Relaxed structures: HfAg2

Hydrostatic pressure was applied to HfAg2. The atoms and the lattice relaxed at each pressure.

HfAg2 (P4/nmm), relaxed in r2SCAN (our DFT code):
{"group": "P4/nmm", "origin": 2, "cell": {"a": 3.162, "c": 11.358}, "sites": [["Ag", "2c", 0.25, 0.25, 0.2661], ["Ag", "2c", 0.25, 0.25, 0.5778], ["Hf", "2c", 0.25, 0.25, 0.9091]]}

HfAg2 (P4/nmm), relaxed in rev-vdW-DF2 (VASP):
{"group": "P4/nmm", "origin": 2, "cell": {"a": 3.161, "c": 11.274}, "sites": [["Ag", "2c", 0.25, 0.25, 0.2646], ["Ag", "2c", 0.25, 0.25, 0.5783], ["Hf", "2c", 0.25, 0.25, 0.9093]]}

HfAg2 (P4/nmm), relaxed in r2SCAN+SOC (our DFT code):
{"group": "P4/nmm", "origin": 2, "cell": {"a": 3.162, "c": 11.336}, "sites": [["Ag", "2c", 0.25, 0.25, 0.266], ["Ag", "2c", 0.25, 0.25, 0.5779], ["Hf", "2c", 0.25, 0.25, 0.909]]}

HfAg2 (P4/nmm), relaxed in TM (VASP):
{"group": "P4/nmm", "origin": 2, "cell": {"a": 3.136, "c": 11.254}, "sites": [["Ag", "2c", 0.25, 0.25, 0.2671], ["Ag", "2c", 0.25, 0.25, 0.5775], ["Hf", "2c", 0.25, 0.25, 0.9086]]}

HfAg2 (P4/nmm), relaxed in BLYP (SIESTA):
{"group": "P4/nmm", "origin": 2, "cell": {"a": 3.233, "c": 11.778}, "sites": [["Ag", "2c", 0.25, 0.25, 0.2583], ["Ag", "2c", 0.25, 0.25, 0.5801], ["Hf", "2c", 0.25, 0.25, 0.9136]]}

HfAg2 (P4/nmm), at 2.5 GPa, relaxed in r2SCAN (our DFT code):
{"group": "P4/nmm", "origin": 2, "cell": {"a": 3.14, "c": 11.269}, "sites": [["Ag", "2c", 0.25, 0.25, 0.2667], ["Ag", "2c", 0.25, 0.25, 0.5776], ["Hf", "2c", 0.25, 0.25, 0.9087]]}

HfAg2 (P4/nmm), at 2.5 GPa, relaxed in PBEsol (our DFT code):
{"group": "P4/nmm", "origin": 2, "cell": {"a": 3.119, "c": 11.09}, "sites": [["Ag", "2c", 0.25, 0.25, 0.2673], ["Ag", "2c", 0.25, 0.25, 0.5774], ["Hf", "2c", 0.25, 0.25, 0.9079]]}

HfAg2 (P4/nmm), at 2.5 GPa, relaxed in rev-vdW-DF2 (VASP):
{"group": "P4/nmm", "origin": 2, "cell": {"a": 3.139, "c": 11.187}, "sites": [["Ag", "2c", 0.25, 0.25, 0.2652], ["Ag", "2c", 0.25, 0.25, 0.5781], ["Hf", "2c", 0.25, 0.25, 0.9089]]}

HfAg2 (P4/nmm), at 2.5 GPa, relaxed in r2SCAN+SOC (our DFT code):
{"group": "P4/nmm", "origin": 2, "cell": {"a": 3.14, "c": 11.25}, "sites": [["Ag", "2c", 0.25, 0.25, 0.2666], ["Ag", "2c", 0.25, 0.25, 0.5777], ["Hf", "2c", 0.25, 0.25, 0.9086]]}

HfAg2 (P4/nmm), at 2.5 GPa, relaxed in TM (VASP):
{"group": "P4/nmm", "origin": 2, "cell": {"a": 3.115, "c": 11.183}, "sites": [["Ag", "2c", 0.25, 0.25, 0.2673], ["Ag", "2c", 0.25, 0.25, 0.5774], ["Hf", "2c", 0.25, 0.25, 0.9083]]}

HfAg2 (P4/nmm), at 2.5 GPa, relaxed in HSE06 (our DFT code):
{"group": "P4/nmm", "origin": 2, "cell": {"a": 3.164, "c": 11.314}, "sites": [["Ag", "2c", 0.25, 0.25, 0.266], ["Ag", "2c", 0.25, 0.25, 0.578], ["Hf", "2c", 0.25, 0.25, 0.9098]]}

HfAg2 (P4/nmm), at 5 GPa, relaxed in r2SCAN (our DFT code):
{"group": "P4/nmm", "origin": 2, "cell": {"a": 3.12, "c": 11.194}, "sites": [["Ag", "2c", 0.25, 0.25, 0.2671], ["Ag", "2c", 0.25, 0.25, 0.5775], ["Hf", "2c", 0.25, 0.25, 0.9084]]}

HfAg2 (P4/nmm), at 5 GPa, relaxed in PBEsol (our DFT code):
{"group": "P4/nmm", "origin": 2, "cell": {"a": 3.098, "c": 11.036}, "sites": [["Ag", "2c", 0.25, 0.25, 0.2675], ["Ag", "2c", 0.25, 0.25, 0.5773], ["Hf", "2c", 0.25, 0.25, 0.9077]]}

HfAg2 (P4/nmm), at 5 GPa, relaxed in rev-vdW-DF2 (VASP):
{"group": "P4/nmm", "origin": 2, "cell": {"a": 3.119, "c": 11.114}, "sites": [["Ag", "2c", 0.25, 0.25, 0.2657], ["Ag", "2c", 0.25, 0.25, 0.578], ["Hf", "2c", 0.25, 0.25, 0.9085]]}

HfAg2 (P4/nmm), at 5 GPa, relaxed in r2SCAN+SOC (our DFT code):
{"group": "P4/nmm", "origin": 2, "cell": {"a": 3.119, "c": 11.178}, "sites": [["Ag", "2c", 0.25, 0.25, 0.267], ["Ag", "2c", 0.25, 0.25, 0.5775], ["Hf", "2c", 0.25, 0.25, 0.9083]]}

HfAg2 (P4/nmm), at 5 GPa, relaxed in TM (VASP):
{"group": "P4/nmm", "origin": 2, "cell": {"a": 3.096, "c": 11.122}, "sites": [["Ag", "2c", 0.25, 0.25, 0.2675], ["Ag", "2c", 0.25, 0.25, 0.5774], ["Hf", "2c", 0.25, 0.25, 0.9081]]}

HfAg2 (P4/nmm), at 5 GPa, relaxed in HSE06 (our DFT code):
{"group": "P4/nmm", "origin": 2, "cell": {"a": 3.143, "c": 11.22}, "sites": [["Ag", "2c", 0.25, 0.25, 0.2667], ["Ag", "2c", 0.25, 0.25, 0.5777], ["Hf", "2c", 0.25, 0.25, 0.9093]]}

HfAg2 (P4/nmm), at 7.5 GPa, relaxed in r2SCAN (our DFT code):
{"group": "P4/nmm", "origin": 2, "cell": {"a": 3.101, "c": 11.132}, "sites": [["Ag", "2c", 0.25, 0.25, 0.2674], ["Ag", "2c", 0.25, 0.25, 0.5774], ["Hf", "2c", 0.25, 0.25, 0.9081]]}

HfAg2 (P4/nmm), at 7.5 GPa, relaxed in PBEsol (our DFT code):
{"group": "P4/nmm", "origin": 2, "cell": {"a": 3.079, "c": 10.986}, "sites": [["Ag", "2c", 0.25, 0.25, 0.2677], ["Ag", "2c", 0.25, 0.25, 0.5773], ["Hf", "2c", 0.25, 0.25, 0.9076]]}

HfAg2 (P4/nmm), at 7.5 GPa, relaxed in rev-vdW-DF2 (VASP):
{"group": "P4/nmm", "origin": 2, "cell": {"a": 3.1, "c": 11.053}, "sites": [["Ag", "2c", 0.25, 0.25, 0.266], ["Ag", "2c", 0.25, 0.25, 0.5779], ["Hf", "2c", 0.25, 0.25, 0.9083]]}

HfAg2 (P4/nmm), at 7.5 GPa, relaxed in r2SCAN+SOC (our DFT code):
{"group": "P4/nmm", "origin": 2, "cell": {"a": 3.1, "c": 11.118}, "sites": [["Ag", "2c", 0.25, 0.25, 0.2673], ["Ag", "2c", 0.25, 0.25, 0.5775], ["Hf", "2c", 0.25, 0.25, 0.9081]]}

HfAg2 (P4/nmm), at 7.5 GPa, relaxed in TM (VASP):
{"group": "P4/nmm", "origin": 2, "cell": {"a": 3.077, "c": 11.07}, "sites": [["Ag", "2c", 0.25, 0.25, 0.2676], ["Ag", "2c", 0.25, 0.25, 0.5774], ["Hf", "2c", 0.25, 0.25, 0.9079]]}

HfAg2 (P4/nmm), at 7.5 GPa, relaxed in HSE06 (our DFT code):
{"group": "P4/nmm", "origin": 2, "cell": {"a": 3.124, "c": 11.141}, "sites": [["Ag", "2c", 0.25, 0.25, 0.2671], ["Ag", "2c", 0.25, 0.25, 0.5776], ["Hf", "2c", 0.25, 0.25, 0.909]]}

HfAg2 (P4/nmm), at 7.5 GPa, relaxed in BLYP (SIESTA):
{"group": "P4/nmm", "origin": 2, "cell": {"a": 3.166, "c": 11.427}, "sites": [["Ag", "2c", 0.25, 0.25, 0.2613], ["Ag", "2c", 0.25, 0.25, 0.5793], ["Hf", "2c", 0.25, 0.25, 0.9115]]}
